Relaxed structures: MnB2GeO6

One point defect at a time was put into MnB2GeO6: O vacancy; Mn vacancy. The perfect cell has 40 atoms. Its lattice was held, and the atoms relaxed.

MnB2GeO6 (R-3), spin-polarized, relaxed in r2SCAN:
{"group": "R-3", "cell": {"a": 4.629, "c": 14.809}, "sites": [["B", "6c", 0, 0, 0.239], ["Ge", "3b", 0, 0, 0.5], ["Mn", "3a", 0, 0, 0], ["O", "18f", 0.0218, 0.3863, 0.9083]]}

MnB2GeO6 (R-3), spin-polarized, relaxed in PBEsol:
{"group": "R-3", "cell": {"a": 4.632, "c": 14.745}, "sites": [["B", "6c", 0, 0, 0.2393], ["Ge", "3b", 0, 0, 0.5], ["Mn", "3a", 0, 0, 0], ["O", "18f", 0.0225, 0.6391, 0.9089]]}

MnB2GeO6 (R-3), spin-polarized, relaxed in r2SCAN+rVV10:
{"group": "R-3", "cell": {"a": 4.622, "c": 14.717}, "sites": [["B", "6c", 0, 0, 0.2393], ["Ge", "3b", 0, 0, 0.5], ["Mn", "3a", 0, 0, 0], ["O", "18f", 0.0216, 0.3857, 0.9086]]}

A neutral O vacancy in MnB2GeO6 (R-3), 40-atom cell, spin-polarized, relaxed in r2SCAN:
39
Lattice="-4.6295 2.6728 -4.9362 4.6295 2.6728 -4.9362 0 -5.3457 -4.9362" pbc="T T T"
Ge -0.001 2.673 -12.33
O 0.793 -1.125 -11.262
O -1.367 -0.128 -11.255
B 0.002 0 -11.274
O 0.564 1.254 -11.192
Mn -4.613 -2.674 -9.86
Mn 0.008 -2.643 -9.836
O -0.951 -1.139 -8.59
O 1.556 -0.214 -8.573
O -2.889 -2.567 -8.517
O 1.793 -2.615 -8.535
B -2.307 -1.305 -8.505
B 2.333 -1.342 -8.489
O 3.712 -1.23 -8.506
O -3.109 -0.179 -8.522
O 1.391 2.703 -8.469
O -0.81 3.52 -8.471
B 0.052 2.475 -8.318
Ge -0.031 0.256 -7.523
Ge -2.3 -4.005 -7.401
Ge -2.32 3.974 -7.391
B 0.001 -2.616 -6.393
O 0.549 -1.363 -6.388
O 0.793 -3.751 -6.306
O -1.369 -2.772 -6.335
O -1.547 0.228 -6.298
O 3.109 0.211 -6.291
O -3.716 1.212 -6.258
B -2.345 1.334 -6.289
B 2.339 1.359 -6.271
O 2.937 2.602 -6.277
O -1.77 2.582 -6.241
O 0.989 1.229 -6.137
Mn 2.161 -1.304 -5.063
Mn -2.27 -1.345 -4.97
O -0.583 -1.26 -3.58
O 1.359 0.089 -3.551
O -0.797 1.117 -3.584
B -0.012 -0.012 -3.534

A neutral O vacancy in MnB2GeO6 (R-3), 40-atom cell, spin-polarized, relaxed in PBEsol:
39
Lattice="-4.6319 2.6742 -4.9152 4.6319 2.6742 -4.9152 0 -5.3485 -4.9152" pbc="T T T"
Ge -0.001 2.675 -12.277
O 0.783 -1.136 -11.206
O -1.375 -0.114 -11.196
B 0.001 0.002 -11.219
O 0.577 1.254 -11.133
Mn -4.614 -2.666 -9.823
Mn 0.009 -2.644 -9.793
O -0.946 -1.159 -8.564
O -2.908 -2.566 -8.49
O 1.778 -2.614 -8.505
B -2.307 -1.307 -8.476
B 2.334 -1.343 -8.458
O 3.72 -1.247 -8.478
O -3.099 -0.167 -8.497
O 1.568 -0.204 -8.549
O 1.397 2.686 -8.436
O -0.8 3.535 -8.443
B 0.054 2.484 -8.279
Ge -0.038 0.264 -7.498
Ge -2.301 -4.006 -7.369
Ge -2.321 3.976 -7.362
B 0.002 -2.616 -6.365
O 0.562 -1.363 -6.357
O 0.786 -3.763 -6.271
O -1.374 -2.759 -6.301
O -1.562 0.211 -6.258
O 3.097 0.199 -6.254
B -2.349 1.331 -6.255
O -3.726 1.228 -6.219
B 2.338 1.361 -6.235
O -1.751 2.575 -6.214
O 2.955 2.601 -6.241
O 0.983 1.246 -6.094
Mn 2.153 -1.308 -5.051
Mn -2.272 -1.348 -4.948
O -0.598 -1.259 -3.574
O -0.785 1.128 -3.577
B -0.01 -0.014 -3.525
O 1.368 0.071 -3.547

A neutral O vacancy in MnB2GeO6 (R-3), 40-atom cell, spin-polarized, relaxed in r2SCAN+rVV10:
39
Lattice="-4.6221 2.6686 -4.9056 4.6221 2.6686 -4.9056 0 -5.3371 -4.9056" pbc="T T T"
Mn 0.011 -0.009 -14.698
Ge -0.001 2.669 -12.253
O 0.792 -1.126 -11.187
O -1.367 -0.125 -11.18
B 0.003 0 -11.197
O 0.566 1.253 -11.117
Mn 0.007 -2.639 -9.776
O -2.886 -2.564 -8.467
O 1.786 -2.611 -8.486
B -2.303 -1.303 -8.455
O 3.706 -1.229 -8.456
O -0.947 -1.137 -8.539
O -3.104 -0.176 -8.472
O 1.552 -0.209 -8.521
B 2.327 -1.339 -8.439
O 1.388 2.699 -8.423
O -0.807 3.525 -8.426
B 0.048 2.471 -8.277
Ge -0.032 0.257 -7.481
Ge -2.297 -4 -7.356
Ge -2.317 3.969 -7.345
O 0.792 -3.75 -6.261
O -1.368 -2.768 -6.292
B 0.002 -2.612 -6.347
O 0.551 -1.36 -6.344
O -1.543 0.227 -6.26
O 3.103 0.207 -6.247
O -3.711 1.211 -6.214
B -2.341 1.333 -6.247
B 2.333 1.354 -6.23
O -1.762 2.579 -6.199
O 2.933 2.597 -6.236
O 0.983 1.226 -6.101
Mn 2.167 -1.306 -5.025
Mn -2.264 -1.341 -4.94
O -0.584 -1.259 -3.561
O -0.795 1.118 -3.568
B -0.011 -0.013 -3.517
O 1.361 0.086 -3.533

A neutral Mn vacancy in MnB2GeO6 (R-3), 40-atom cell, spin-polarized, relaxed in r2SCAN:
39
Lattice="-4.6295 2.6728 -4.9362 4.6295 2.6728 -4.9362 0 -5.3457 -4.9362" pbc="T T T"
Ge 2.307 -1.334 -12.334
O 0.726 -1.175 -11.064
O -1.391 -0.043 -11.062
B -0.006 0.002 -11.101
O 0.648 1.224 -11.06
Mn -0.008 -2.671 -9.866
Mn 2.307 1.339 -9.866
O 1.744 -2.563 -8.588
O -3.106 -0.234 -8.586
O 1.336 2.802 -8.59
B -2.33 -1.376 -8.466
B 2.347 -1.319 -8.469
O -0.933 -1.242 -8.516
O 1.534 -0.176 -8.521
O -0.625 1.426 -8.518
B -0.041 2.702 -8.469
O -2.904 -2.592 -8.339
O 3.687 -1.21 -8.339
O -0.807 3.808 -8.34
Ge 2.307 -4.007 -7.398
Ge -0.008 0.002 -7.398
Ge 4.622 0.002 -7.398
O 0.791 -3.803 -6.457
O -3.703 1.214 -6.458
O 2.889 2.597 -6.458
B 0.026 -2.698 -6.328
O 0.61 -1.422 -6.279
O -1.549 0.18 -6.275
O 0.918 1.246 -6.28
B -2.363 1.323 -6.327
B 2.315 1.381 -6.33
O -1.352 -2.797 -6.206
O 3.091 0.238 -6.211
O -1.76 2.567 -6.208
Mn 2.307 -1.334 -4.93
O -0.663 -1.22 -3.736
B -0.009 0.003 -3.695
O 1.376 0.047 -3.734
O -0.741 1.179 -3.732

A neutral Mn vacancy in MnB2GeO6 (R-3), 40-atom cell, spin-polarized, relaxed in PBEsol:
39
Lattice="-4.6319 2.6742 -4.9152 4.6319 2.6742 -4.9152 0 -5.3485 -4.9152" pbc="T T T"
Ge 2.308 -1.335 -12.282
O 0.718 -1.185 -11.005
O -1.397 -0.032 -11.003
B -0.007 0.002 -11.043
O 0.659 1.223 -11.002
Mn -0.008 -2.672 -9.824
Mn 2.308 1.339 -9.824
O 1.731 -2.558 -8.563
O -3.098 -0.229 -8.555
O 1.336 2.788 -8.562
O -0.926 -1.261 -8.485
O 1.543 -0.161 -8.491
O -0.648 1.429 -8.495
B -2.329 -1.38 -8.43
B 2.347 -1.316 -8.436
B -0.046 2.702 -8.438
O -2.922 -2.593 -8.307
O 3.693 -1.226 -8.307
O -0.796 3.823 -8.308
Ge 2.308 -4.009 -7.367
Ge -0.008 0.002 -7.367
Ge 4.624 0.002 -7.367
O 0.781 -3.819 -6.425
O -3.708 1.231 -6.426
O 2.907 2.597 -6.426
B 0.031 -2.697 -6.295
B -2.362 1.32 -6.298
B 2.313 1.384 -6.303
O -1.352 -2.784 -6.171
O 0.633 -1.424 -6.238
O -1.558 0.165 -6.242
O 3.083 0.233 -6.178
O 0.911 1.266 -6.248
O -1.746 2.562 -6.171
Mn 2.308 -1.335 -4.909
O -0.674 -1.219 -3.731
B -0.009 0.002 -3.69
O 1.382 0.036 -3.73
O -0.733 1.189 -3.728

A neutral Mn vacancy in MnB2GeO6 (R-3), 40-atom cell, spin-polarized, relaxed in r2SCAN+rVV10:
39
Lattice="-4.6221 2.6686 -4.9056 4.6221 2.6686 -4.9056 0 -5.3371 -4.9056" pbc="T T T"
Ge 2.303 -1.332 -12.258
O 0.727 -1.175 -11.001
O -1.389 -0.043 -10.996
B -0.004 0.001 -11.036
O 0.65 1.224 -10.991
Mn -0.008 -2.666 -9.805
Mn 2.303 1.336 -9.805
O 1.739 -2.561 -8.537
O -0.931 -1.243 -8.467
O -3.101 -0.228 -8.536
O 1.533 -0.175 -8.473
O -0.626 1.423 -8.47
O 1.338 2.793 -8.542
B -2.329 -1.375 -8.421
B 2.347 -1.32 -8.423
B -0.041 2.699 -8.425
O -2.905 -2.59 -8.297
O 3.687 -1.212 -8.297
O -0.805 3.806 -8.3
Ge 2.303 -4.001 -7.352
Ge -0.008 0.002 -7.352
Ge 4.614 0.002 -7.352
O 0.789 -3.801 -6.404
O -3.702 1.216 -6.408
O 2.89 2.594 -6.407
B 0.026 -2.695 -6.279
B -2.362 1.324 -6.281
B 2.314 1.379 -6.283
O -1.354 -2.789 -6.163
O 0.611 -1.419 -6.235
O -1.549 0.179 -6.232
O 3.086 0.232 -6.169
O 0.916 1.247 -6.237
O -1.754 2.565 -6.168
Mn 2.303 -1.332 -4.899
O -0.665 -1.22 -3.713
B -0.011 0.003 -3.668
O 1.374 0.048 -3.708
O -0.743 1.179 -3.704
